Relaxed structures: NbSe2

In a sheet of NbSe2, every Nb atom was replaced by Mo or Ta. Each began in the structure of NbSe2, and the atoms and the in-plane lattice relaxed within its symmetry.

A sheet of MoSe2, held on the lattice of NbSe2, relaxed in PBEsol (Quantum ESPRESSO):
3
Lattice="3.42 0 0 -1.71 2.9618 0 0 0 16.3654" pbc="T T F"
Se 0 1.975 6.573
Mo 1.71 0.987 8.184
Se 0 1.975 9.795
